Relaxed structures: Ti6Rh7Al16

In Ti6Rh7Al16, one Rh atom in 7 (site 1 of 2) was replaced by Co, Cu or Pt. All runs used one cell of 29 atoms, in which the atoms and the lattice relaxed.

Ti6Rh7Al16 (Fm-3m), relaxed in LDA (our DFT code):
{"group": "Fm-3m", "cell": {"a": 11.911}, "sites": [["Al", "32f", 0.1199, 0.1199, 0.1199], ["Al", "32f", 0.1579, 0.1579, 0.3421], ["Rh", "4a", 0, 0, 0], ["Rh", "24d", 0, 0.25, 0.25], ["Ti", "24e", 0, 0, 0.3216]]}

Co substituting for Rh (site 1 of 2) in Ti6Rh7Al16 (Fm-3m), 1 in 7, relaxed in r2SCAN (our DFT code):
{"group": "Fm-3m", "cell": {"a": 11.99}, "sites": [["Al", "32f", 0.117, 0.117, 0.117], ["Al", "32f", 0.1599, 0.1599, 0.3401], ["Co", "4a", 0, 0, 0], ["Rh", "24d", 0, 0.25, 0.25], ["Ti", "24e", 0, 0, 0.3204]]}

Co substituting for Rh (site 1 of 2) in Ti6Rh7Al16 (Fm-3m), 1 in 7, relaxed in PBEsol (VASP):
{"group": "Fm-3m", "cell": {"a": 11.962}, "sites": [["Al", "32f", 0.117, 0.117, 0.117], ["Al", "32f", 0.1592, 0.1592, 0.3408], ["Co", "4a", 0, 0, 0], ["Rh", "24d", 0, 0.25, 0.25], ["Ti", "24e", 0, 0, 0.3205]]}

Co substituting for Rh (site 1 of 2) in Ti6Rh7Al16 (Fm-3m), 1 in 7, relaxed in LDA (our DFT code):
{"group": "Fm-3m", "cell": {"a": 11.858}, "sites": [["Al", "32f", 0.1169, 0.1169, 0.1169], ["Al", "32f", 0.1588, 0.1588, 0.3412], ["Co", "4a", 0, 0, 0], ["Rh", "24d", 0, 0.25, 0.25], ["Ti", "24e", 0, 0, 0.3215]]}

Co substituting for Rh (site 1 of 2) in Ti6Rh7Al16 (Fm-3m), 1 in 7, relaxed in BEEF-vdW (VASP):
{"group": "Fm-3m", "cell": {"a": 12.081}, "sites": [["Al", "32f", 0.1171, 0.1171, 0.1171], ["Al", "32f", 0.1595, 0.1595, 0.3405], ["Co", "4a", 0, 0, 0], ["Rh", "24d", 0, 0.25, 0.25], ["Ti", "24e", 0, 0, 0.3213]]}

Cu substituting for Rh (site 1 of 2) in Ti6Rh7Al16 (Fm-3m), 1 in 7, relaxed in r2SCAN (our DFT code):
{"group": "Fm-3m", "cell": {"a": 12.032}, "sites": [["Al", "32f", 0.12, 0.12, 0.12], ["Al", "32f", 0.159, 0.159, 0.341], ["Cu", "4a", 0, 0, 0], ["Rh", "24d", 0, 0.25, 0.25], ["Ti", "24e", 0, 0, 0.3239]]}

Cu substituting for Rh (site 1 of 2) in Ti6Rh7Al16 (Fm-3m), 1 in 7, relaxed in PBEsol (VASP):
{"group": "Fm-3m", "cell": {"a": 12.005}, "sites": [["Al", "32f", 0.12, 0.12, 0.12], ["Al", "32f", 0.1584, 0.1584, 0.3416], ["Cu", "4a", 0, 0, 0], ["Rh", "24d", 0, 0.25, 0.25], ["Ti", "24e", 0, 0, 0.3244]]}

Cu substituting for Rh (site 1 of 2) in Ti6Rh7Al16 (Fm-3m), 1 in 7, relaxed in LDA (our DFT code):
{"group": "Fm-3m", "cell": {"a": 11.898}, "sites": [["Al", "32f", 0.1199, 0.1199, 0.1199], ["Al", "32f", 0.1581, 0.1581, 0.3419], ["Cu", "4a", 0, 0, 0], ["Rh", "24d", 0, 0.25, 0.25], ["Ti", "24e", 0, 0, 0.3248]]}

Cu substituting for Rh (site 1 of 2) in Ti6Rh7Al16 (Fm-3m), 1 in 7, relaxed in BEEF-vdW (VASP):
{"group": "Fm-3m", "cell": {"a": 12.124}, "sites": [["Al", "32f", 0.1202, 0.1202, 0.1202], ["Al", "32f", 0.1587, 0.1587, 0.3413], ["Cu", "4a", 0, 0, 0], ["Rh", "24d", 0, 0.25, 0.25], ["Ti", "24e", 0, 0, 0.3244]]}

Pt substituting for Rh (site 1 of 2) in Ti6Rh7Al16 (Fm-3m), 1 in 7, relaxed in r2SCAN (our DFT code):
{"group": "Fm-3m", "cell": {"a": 12.069}, "sites": [["Al", "32f", 0.1213, 0.1213, 0.1213], ["Al", "32f", 0.1585, 0.1585, 0.3415], ["Pt", "4a", 0, 0, 0], ["Rh", "24d", 0, 0.25, 0.25], ["Ti", "24e", 0, 0, 0.3233]]}

Pt substituting for Rh (site 1 of 2) in Ti6Rh7Al16 (Fm-3m), 1 in 7, relaxed in PBEsol (VASP):
{"group": "Fm-3m", "cell": {"a": 12.04}, "sites": [["Al", "32f", 0.1213, 0.1213, 0.1213], ["Al", "32f", 0.1579, 0.1579, 0.3421], ["Pt", "4a", 0, 0, 0], ["Rh", "24d", 0, 0.25, 0.25], ["Ti", "24e", 0, 0, 0.3234]]}

Pt substituting for Rh (site 1 of 2) in Ti6Rh7Al16 (Fm-3m), 1 in 7, relaxed in LDA (our DFT code):
{"group": "Fm-3m", "cell": {"a": 11.937}, "sites": [["Al", "32f", 0.1214, 0.1214, 0.1214], ["Al", "32f", 0.1575, 0.1575, 0.3425], ["Pt", "4a", 0, 0, 0], ["Rh", "24d", 0, 0.25, 0.25], ["Ti", "24e", 0, 0, 0.3237]]}

Pt substituting for Rh (site 1 of 2) in Ti6Rh7Al16 (Fm-3m), 1 in 7, relaxed in BEEF-vdW (VASP):
{"group": "Fm-3m", "cell": {"a": 12.158}, "sites": [["Al", "32f", 0.1215, 0.1215, 0.1215], ["Al", "32f", 0.1582, 0.1582, 0.3418], ["Pt", "4a", 0, 0, 0], ["Rh", "24d", 0, 0.25, 0.25], ["Ti", "24e", 0, 0, 0.3236]]}
